Relaxed structures: RuPtNi2Al4

One point defect at a time was put into RuPtNi2Al4: Al vacancy (next to 6 Al, 4 Ni and 4 Pt); Ru vacancy; Pt vacancy. The perfect cell has 32 atoms. Its lattice was held, and the atoms relaxed.

A neutral Al vacancy (next to 6 Al, 4 Ni and 4 Pt) in RuPtNi2Al4 (P4mm), 32-atom cell, relaxed in r2SCAN:
{"group": "I4mm", "cell": {"a": 6.013, "c": 22.681}, "sites": [["Al", "2a", 0, 0, 0.0041], ["Al", "2a", 0, 0, 0.2541], ["Al", "2a", 0, 0, 0.3773], ["Al", "2a", 0, 0, 0.4999], ["Al", "2a", 0, 0, 0.6188], ["Al", "2a", 0, 0, 0.7525], ["Al", "2a", 0, 0, 0.8779], ["Al", "4b", 0, 0.5, 0.0001], ["Al", "4b", 0, 0.5, 0.1179], ["Al", "4b", 0, 0.5, 0.2546], ["Al", "4b", 0, 0.5, 0.3776], ["Ni", "8c", 0.2471, 0.2471, 0.559], ["Ni", "8c", 0.2486, 0.2486, 0.9418], ["Pt", "8c", 0.2473, 0.2473, 0.1827], ["Ru", "8c", 0.2496, 0.2496, 0.8158]]}

A neutral Al vacancy (next to 6 Al, 4 Ni and 4 Pt) in RuPtNi2Al4 (P4mm), 32-atom cell, relaxed in PBEsol:
{"group": "I4mm", "cell": {"a": 5.995, "c": 22.721}, "sites": [["Al", "2a", 0, 0, 0.0045], ["Al", "2a", 0, 0, 0.2539], ["Al", "2a", 0, 0, 0.3775], ["Al", "2a", 0, 0, 0.4999], ["Al", "2a", 0, 0, 0.6187], ["Al", "2a", 0, 0, 0.7523], ["Al", "2a", 0, 0, 0.8781], ["Al", "4b", 0, 0.5, 0], ["Al", "4b", 0, 0.5, 0.1178], ["Al", "4b", 0, 0.5, 0.2544], ["Al", "4b", 0, 0.5, 0.3778], ["Ni", "8c", 0.2472, 0.2472, 0.5591], ["Ni", "8c", 0.2483, 0.2483, 0.9418], ["Pt", "8c", 0.2469, 0.2469, 0.1828], ["Ru", "8c", 0.2495, 0.2495, 0.8157]]}

A neutral Al vacancy (next to 6 Al, 4 Ni and 4 Pt) in RuPtNi2Al4 (P4mm), 32-atom cell, relaxed in r2SCAN+rVV10:
{"group": "I4mm", "cell": {"a": 5.999, "c": 22.629}, "sites": [["Al", "2a", 0, 0, 0.0042], ["Al", "2a", 0, 0, 0.254], ["Al", "2a", 0, 0, 0.3774], ["Al", "2a", 0, 0, 0.5], ["Al", "2a", 0, 0, 0.6188], ["Al", "2a", 0, 0, 0.7524], ["Al", "2a", 0, 0, 0.878], ["Al", "4b", 0, 0.5, 0.0001], ["Al", "4b", 0, 0.5, 0.1179], ["Al", "4b", 0, 0.5, 0.2545], ["Al", "4b", 0, 0.5, 0.3777], ["Ni", "8c", 0.2475, 0.2475, 0.5591], ["Ni", "8c", 0.2486, 0.2486, 0.9418], ["Pt", "8c", 0.247, 0.247, 0.1827], ["Ru", "8c", 0.2495, 0.2495, 0.8157]]}

A neutral Ru vacancy in RuPtNi2Al4 (P4mm), 32-atom cell, relaxed in r2SCAN:
{"group": "I4mm", "cell": {"a": 6.013, "c": 22.681}, "sites": [["Al", "8c", 0.2461, 0.2461, 0.5055], ["Al", "8c", 0.2475, 0.2475, 0.6278], ["Al", "8c", 0.2497, 0.2497, 0.8678], ["Al", "8c", 0.2499, 0.2499, 0.7491], ["Ni", "2a", 0, 0, 0.1907], ["Ni", "2a", 0, 0, 0.3077], ["Ni", "2a", 0, 0, 0.6923], ["Ni", "2a", 0, 0, 0.8103], ["Ni", "4b", 0, 0.5, 0.1896], ["Ni", "4b", 0, 0.5, 0.3091], ["Pt", "2a", 0, 0, 0.4337], ["Pt", "2a", 0, 0, 0.9344], ["Pt", "4b", 0, 0.5, 0.4347], ["Ru", "2a", 0, 0, 0.066], ["Ru", "4b", 0, 0.5, 0.0655]]}

A neutral Ru vacancy in RuPtNi2Al4 (P4mm), 32-atom cell, relaxed in PBEsol:
{"group": "I4mm", "cell": {"a": 5.995, "c": 22.721}, "sites": [["Al", "8c", 0.2455, 0.2455, 0.5058], ["Al", "8c", 0.2467, 0.2467, 0.6278], ["Al", "8c", 0.2495, 0.2495, 0.8678], ["Al", "8c", 0.2498, 0.2498, 0.249], ["Ni", "2a", 0, 0, 0.1904], ["Ni", "2a", 0, 0, 0.3077], ["Ni", "2a", 0, 0, 0.6923], ["Ni", "2a", 0, 0, 0.8102], ["Ni", "4b", 0, 0.5, 0.1893], ["Ni", "4b", 0, 0.5, 0.3091], ["Pt", "2a", 0, 0, 0.4335], ["Pt", "2a", 0, 0, 0.9348], ["Pt", "4b", 0, 0.5, 0.4351], ["Ru", "2a", 0, 0, 0.066], ["Ru", "4b", 0, 0.5, 0.0655]]}

A neutral Ru vacancy in RuPtNi2Al4 (P4mm), 32-atom cell, relaxed in r2SCAN+rVV10:
{"group": "I4mm", "cell": {"a": 5.999, "c": 22.629}, "sites": [["Al", "8c", 0.2457, 0.2457, 0.5056], ["Al", "8c", 0.2471, 0.2471, 0.6278], ["Al", "8c", 0.2496, 0.2496, 0.8678], ["Al", "8c", 0.25, 0.25, 0.7491], ["Ni", "2a", 0, 0, 0.1906], ["Ni", "2a", 0, 0, 0.3077], ["Ni", "2a", 0, 0, 0.6924], ["Ni", "2a", 0, 0, 0.8103], ["Ni", "4b", 0, 0.5, 0.1896], ["Ni", "4b", 0, 0.5, 0.3092], ["Pt", "2a", 0, 0, 0.4336], ["Pt", "2a", 0, 0, 0.9345], ["Pt", "4b", 0, 0.5, 0.4347], ["Ru", "2a", 0, 0, 0.066], ["Ru", "4b", 0, 0.5, 0.0655]]}

A neutral Pt vacancy in RuPtNi2Al4 (P4mm), 32-atom cell, relaxed in r2SCAN:
{"group": "I4mm", "cell": {"a": 6.013, "c": 22.681}, "sites": [["Al", "8c", 0.2404, 0.2404, 0.3701], ["Al", "8c", 0.2434, 0.2434, 0.5036], ["Al", "8c", 0.2467, 0.2467, 0.1271], ["Al", "8c", 0.2488, 0.2488, 0.7497], ["Ni", "2a", 0, 0, 0.1901], ["Ni", "2a", 0, 0, 0.3062], ["Ni", "2a", 0, 0, 0.6924], ["Ni", "2a", 0, 0, 0.8106], ["Ni", "4b", 0, 0.5, 0.1911], ["Ni", "4b", 0, 0.5, 0.3097], ["Pt", "2a", 0, 0, 0.932], ["Pt", "4b", 0, 0.5, 0.434], ["Ru", "2a", 0, 0, 0.0634], ["Ru", "2a", 0, 0, 0.5688], ["Ru", "4b", 0, 0.5, 0.0653]]}

A neutral Pt vacancy in RuPtNi2Al4 (P4mm), 32-atom cell, relaxed in PBEsol:
{"group": "I4mm", "cell": {"a": 5.995, "c": 22.721}, "sites": [["Al", "8c", 0.2402, 0.2402, 0.3701], ["Al", "8c", 0.2429, 0.2429, 0.5034], ["Al", "8c", 0.2466, 0.2466, 0.1273], ["Al", "8c", 0.2485, 0.2485, 0.7498], ["Ni", "2a", 0, 0, 0.1901], ["Ni", "2a", 0, 0, 0.306], ["Ni", "2a", 0, 0, 0.6923], ["Ni", "2a", 0, 0, 0.8109], ["Ni", "4b", 0, 0.5, 0.191], ["Ni", "4b", 0, 0.5, 0.3098], ["Pt", "2a", 0, 0, 0.9322], ["Pt", "4b", 0, 0.5, 0.4342], ["Ru", "2a", 0, 0, 0.0632], ["Ru", "2a", 0, 0, 0.5689], ["Ru", "4b", 0, 0.5, 0.0652]]}

A neutral Pt vacancy in RuPtNi2Al4 (P4mm), 32-atom cell, relaxed in r2SCAN+rVV10:
{"group": "I4mm", "cell": {"a": 5.999, "c": 22.629}, "sites": [["Al", "8c", 0.2401, 0.2401, 0.3701], ["Al", "8c", 0.2431, 0.2431, 0.5035], ["Al", "8c", 0.2466, 0.2466, 0.1272], ["Al", "8c", 0.2487, 0.2487, 0.7498], ["Ni", "2a", 0, 0, 0.1901], ["Ni", "2a", 0, 0, 0.3062], ["Ni", "2a", 0, 0, 0.6923], ["Ni", "2a", 0, 0, 0.8107], ["Ni", "4b", 0, 0.5, 0.1911], ["Ni", "4b", 0, 0.5, 0.3097], ["Pt", "2a", 0, 0, 0.932], ["Pt", "4b", 0, 0.5, 0.434], ["Ru", "2a", 0, 0, 0.0633], ["Ru", "2a", 0, 0, 0.5689], ["Ru", "4b", 0, 0.5, 0.0653]]}
